Relaxed structures: Pt3TeS5

In Pt3TeS5, a fraction x of the S atoms was replaced by Se. Every composition used one cell of 9 atoms with 5 of these sites, and the atoms and the lattice relaxed.

Pt3TeS5 (Cm), relaxed in rev-vdW-DF2 (VASP):
{"group": "Cm", "cell": {"a": 11.933, "b": 3.661, "c": 8.165, "beta": 97.21}, "sites": [["Pt", "2a", 0.1688, 0.5, 0.34], ["Pt", "2a", 0.3424, 0, 0.659], ["Pt", "2a", 0.4944, 0.5, 0.9966], ["S", "2a", 0.1281, 0.5, 0.0428], ["S", "2a", 0.2097, 0.5, 0.6346], ["S", "2a", 0.3078, 0, 0.3578], ["S", "2a", 0.3626, 0, 0.9529], ["S", "2a", 0.477, 0.5, 0.693], ["Te", "2a", 0.0092, 0, 0.3233]]}

Pt3TeSe2S3 (Cm), relaxed in rev-vdW-DF2 (VASP):
{"group": "Cm", "cell": {"a": 11.803, "b": 3.737, "c": 8.204, "beta": 94.66}, "sites": [["Pt", "2a", 0.1691, 0.5, 0.3413], ["Pt", "2a", 0.3397, 0, 0.665], ["Pt", "2a", 0.497, 0.5, 0.9888], ["S", "2a", 0.3058, 0, 0.3695], ["S", "2a", 0.3653, 0, 0.9564], ["S", "2a", 0.4747, 0.5, 0.6857], ["Se", "2a", 0.1415, 0.5, 0.0287], ["Se", "2a", 0.1955, 0.5, 0.6507], ["Te", "2a", 0.0114, 0, 0.3139]]}

Pt3TeSe3S2 (Cm), relaxed in rev-vdW-DF2 (VASP):
{"group": "Cm", "cell": {"a": 12.176, "b": 3.757, "c": 8.36, "beta": 97.0}, "sites": [["Pt", "2a", 0.1667, 0.5, 0.3434], ["Pt", "2a", 0.3392, 0, 0.6622], ["Pt", "2a", 0.491, 0.5, 0.9987], ["S", "2a", 0.2091, 0.5, 0.6339], ["S", "2a", 0.3623, 0, 0.9531], ["Se", "2a", 0.1311, 0.5, 0.0392], ["Se", "2a", 0.3096, 0, 0.3562], ["Se", "2a", 0.4792, 0.5, 0.6925], ["Te", "2a", 0.0117, 0, 0.3208]]}

Pt3TeSe4S (Cm), relaxed in r2SCAN+D3(BJ) (VASP):
{"group": "Cm", "cell": {"a": 12.342, "b": 3.752, "c": 8.412, "beta": 98.13}, "sites": [["Pt", "2a", 0.1701, 0.5, 0.3396], ["Pt", "2a", 0.3385, 0, 0.6585], ["Pt", "2a", 0.4913, 0.5, 0.003], ["S", "2a", 0.2122, 0.5, 0.6258], ["Se", "2a", 0.129, 0.5, 0.0392], ["Se", "2a", 0.3106, 0, 0.3535], ["Se", "2a", 0.3545, 0, 0.9591], ["Se", "2a", 0.4751, 0.5, 0.6993], ["Te", "2a", 0.0189, 0, 0.322]]}

Pt3TeSe4S (Cm), relaxed in rev-vdW-DF2 (VASP):
{"group": "Cm", "cell": {"a": 12.14, "b": 3.793, "c": 8.367, "beta": 95.79}, "sites": [["Pt", "2a", 0.1705, 0.5, 0.3393], ["Pt", "2a", 0.3364, 0, 0.6597], ["Pt", "2a", 0.4929, 0.5, 0.0023], ["S", "2a", 0.2079, 0.5, 0.6278], ["Se", "2a", 0.1336, 0.5, 0.0357], ["Se", "2a", 0.3131, 0, 0.3521], ["Se", "2a", 0.3535, 0, 0.9648], ["Se", "2a", 0.4753, 0.5, 0.6954], ["Te", "2a", 0.0168, 0, 0.3229]]}

Pt3TeSe5 (Cm), relaxed in r2SCAN+D3(BJ) (VASP):
{"group": "Cm", "cell": {"a": 12.257, "b": 3.79, "c": 8.396, "beta": 96.45}, "sites": [["Pt", "2a", 0.1672, 0.5, 0.3376], ["Pt", "2a", 0.3392, 0, 0.6616], ["Pt", "2a", 0.4962, 0.5, 0.9986], ["Se", "2a", 0.1335, 0.5, 0.0357], ["Se", "2a", 0.2025, 0.5, 0.6381], ["Se", "2a", 0.3076, 0, 0.3576], ["Se", "2a", 0.3602, 0, 0.9616], ["Se", "2a", 0.4767, 0.5, 0.6929], ["Te", "2a", 0.017, 0, 0.3161]]}

Pt3TeSe5 (Cm), relaxed in rev-vdW-DF2 (VASP):
{"group": "Cm", "cell": {"a": 12.075, "b": 3.834, "c": 8.364, "beta": 94.22}, "sites": [["Pt", "2a", 0.1682, 0.5, 0.3364], ["Pt", "2a", 0.3373, 0, 0.6632], ["Pt", "2a", 0.4974, 0.5, 0.9979], ["Se", "2a", 0.1375, 0.5, 0.031], ["Se", "2a", 0.1977, 0.5, 0.6402], ["Se", "2a", 0.3102, 0, 0.3569], ["Se", "2a", 0.3586, 0, 0.9669], ["Se", "2a", 0.4772, 0.5, 0.6904], ["Te", "2a", 0.0159, 0, 0.3171]]}
